Relaxed structures: Y8C4Bi

One point defect at a time was put into Y8C4Bi: Y vacancy (site 2 of 4); Y vacancy (site 4 of 4); Y interstitial. The perfect cell has 26 atoms. Its lattice was held, and the atoms relaxed.

A neutral Y vacancy (site 2 of 4) in Y8C4Bi (C2/m), 26-atom cell, relaxed in r2SCAN:
25
Lattice="0 -7.2941 0 8.7732 -1.8235 -0.0173 0.9309 1.8235 9.0325" pbc="T T T"
Bi 0.199 -3.666 0.03
Bi 0.123 -7.27 0.056
Y 3.184 -5.424 0.59
Y 3.183 -1.883 0.607
C 4.657 -7.296 1.485
C 4.445 -3.638 1.819
Y 6.06 -5.415 2.237
Y 6.024 -1.86 2.331
Y 8.979 -7.304 3.057
Y 9.036 -3.625 3.106
Y 3.239 0.007 3.709
Y 3.267 -3.659 3.838
C 7.734 -5.453 4.043
C 7.718 -1.826 4.175
C 1.873 -5.511 4.833
C 1.952 -1.776 4.928
Y 6.437 -7.254 5.298
Y 6.45 -3.682 5.324
Y 0.684 -3.635 5.943
Y 0.656 -0.007 5.988
Y 3.549 -5.494 6.696
Y 3.829 -1.815 6.676
C 4.977 -3.798 7.362
C 4.998 0.14 7.381
Y 6.56 -5.502 8.279

A neutral Y vacancy (site 2 of 4) in Y8C4Bi (C2/m), 26-atom cell, relaxed in PBEsol:
25
Lattice="0 -7.1978 0 8.6453 -1.7994 0.0006 0.9355 1.7994 8.9232" pbc="T T T"
Bi 0.163 -3.625 0.019
Bi 0.102 -7.183 0.063
Y 3.125 -5.348 0.604
Y 3.124 -1.855 0.618
C 4.584 -7.195 1.482
C 4.377 -3.595 1.796
Y 6.014 -5.339 2.189
Y 5.989 -1.841 2.259
Y 8.87 -7.203 3.03
Y 8.925 -3.582 3.076
Y 3.216 0.005 3.67
Y 3.242 -3.606 3.815
C 7.62 -5.387 4.047
C 7.614 -1.799 4.126
C 1.869 -5.44 4.782
C 1.934 -1.752 4.873
Y 6.339 -7.168 5.232
Y 6.357 -3.615 5.256
Y 0.681 -3.589 5.877
Y 0.64 -0.005 5.924
Y 3.757 -1.79 6.628
Y 3.481 -5.426 6.655
C 4.938 -3.754 7.273
C 4.961 0.136 7.302
Y 6.49 -5.415 8.189

A neutral Y vacancy (site 4 of 4) in Y8C4Bi (C2/m), 26-atom cell, relaxed in r2SCAN:
25
Lattice="0 -7.2941 0 8.7732 -1.8235 -0.0173 0.9309 1.8235 9.0325" pbc="T T T"
Bi 0.091 -3.625 0.035
Bi 0.122 -7.296 0.075
Y 3.1 -1.797 0.534
Y 3.102 -5.506 0.559
C 4.626 -7.323 1.356
C 4.488 -3.64 1.532
Y 5.718 -5.511 2.605
Y 5.783 -1.803 2.554
Y 9.006 -7.281 3.083
Y 8.988 -3.66 3.078
Y 3.108 -3.611 3.72
C 7.668 -5.488 4.095
C 7.797 -1.814 4.102
C 1.853 -5.314 4.921
C 1.818 -1.96 4.93
Y 6.588 -7.322 5.376
Y 6.551 -3.637 5.353
Y 0.837 0.007 5.866
Y 0.677 -3.65 6.043
Y 3.827 -5.469 6.444
Y 3.804 -1.821 6.478
C 5.145 -0.014 7.396
C 5.15 -3.631 7.458
Y 6.7 -5.466 8.415
Y 6.657 -1.838 8.461

A neutral Y vacancy (site 4 of 4) in Y8C4Bi (C2/m), 26-atom cell, relaxed in PBEsol:
25
Lattice="0 -7.1978 0 8.6453 -1.7994 0.0006 0.9355 1.7994 8.9232" pbc="T T T"
Bi 0.037 -3.583 0.031
Bi 0.049 -0.009 0.058
Y 3.042 -5.43 0.575
Y 3.041 -1.775 0.556
C 4.538 -7.22 1.353
C 4.414 -3.592 1.522
Y 5.727 -5.426 2.494
Y 5.776 -1.788 2.456
Y 8.911 -7.185 3.063
Y 8.889 -3.613 3.056
Y 3.113 -3.567 3.692
C 7.592 -5.415 4.088
C 7.706 -1.79 4.095
C 1.852 -5.245 4.871
C 1.816 -1.933 4.879
Y 6.438 -7.226 5.276
Y 6.441 -3.587 5.286
Y 0.823 0.008 5.813
Y 0.658 -3.603 5.972
Y 3.75 -5.393 6.439
Y 3.723 -1.801 6.471
C 5.115 -0.016 7.324
C 5.111 -3.584 7.378
Y 6.62 -5.398 8.313
Y 6.583 -1.804 8.351

A neutral Y interstitial in Y8C4Bi (C2/m), 26-atom cell, relaxed in r2SCAN:
27
Lattice="0 -7.2941 0 8.7732 -1.8235 -0.0173 0.9309 1.8235 9.0325" pbc="T T T"
Y 3.04 -5.54 0.423
Y 3.112 -1.923 0.439
Bi 7.834 -1.583 0.819
C 4.343 -7.359 1.491
C 4.466 -3.758 1.495
Y 5.852 -5.618 2.381
Y 5.605 -1.901 2.631
Y 8.881 -3.758 2.821
Y 8.992 -7.323 3.064
Y 3.137 -3.835 3.583
Y 3.112 0 3.571
C 7.754 -5.516 3.985
C 7.673 -1.935 4.167
C 1.919 -1.938 4.456
C 1.874 -5.559 4.985
Y 6.526 -3.744 5.262
Y 6.663 -7.362 5.366
Y 0.669 -0.284 5.653
Y 0.695 -3.558 5.756
Y 4.075 -5.525 6.317
Y 3.847 -1.871 6.466
C 5.34 -3.632 7.42
C 5.344 -0.107 7.426
Y 1.588 -5.792 7.652
Y 6.638 -5.507 8.382
Y 6.717 -1.862 8.423
Bi 1.156 -1.681 8.72

A neutral Y interstitial in Y8C4Bi (C2/m), 26-atom cell, relaxed in PBEsol:
27
Lattice="0 -7.1978 0 8.6453 -1.7994 0.0006 0.9355 1.7994 8.9232" pbc="T T T"
Y 2.966 -5.47 0.443
Y 3.046 -1.921 0.492
Bi 7.808 -1.464 0.745
C 4.297 -7.246 1.476
C 4.41 -3.713 1.469
Y 5.82 -5.541 2.315
Y 5.581 -1.874 2.536
Y 8.789 -3.705 2.812
Y 8.903 -7.211 3.071
Y 3.113 -3.773 3.563
Y 3.083 -0.044 3.559
C 7.646 -5.446 3.998
C 7.584 -1.885 4.042
C 1.911 -1.942 4.513
C 1.887 -5.505 4.965
Y 6.418 -3.661 5.179
Y 6.518 -7.275 5.269
Y 0.599 -0.3 5.609
Y 0.652 -3.537 5.759
Y 4.062 -5.432 6.194
Y 3.745 -1.853 6.418
C 5.239 -3.559 7.325
C 5.211 -0.089 7.342
Y 1.705 -5.823 7.546
Y 6.512 -5.42 8.278
Y 6.632 -1.823 8.309
Bi 1.115 -1.658 8.67
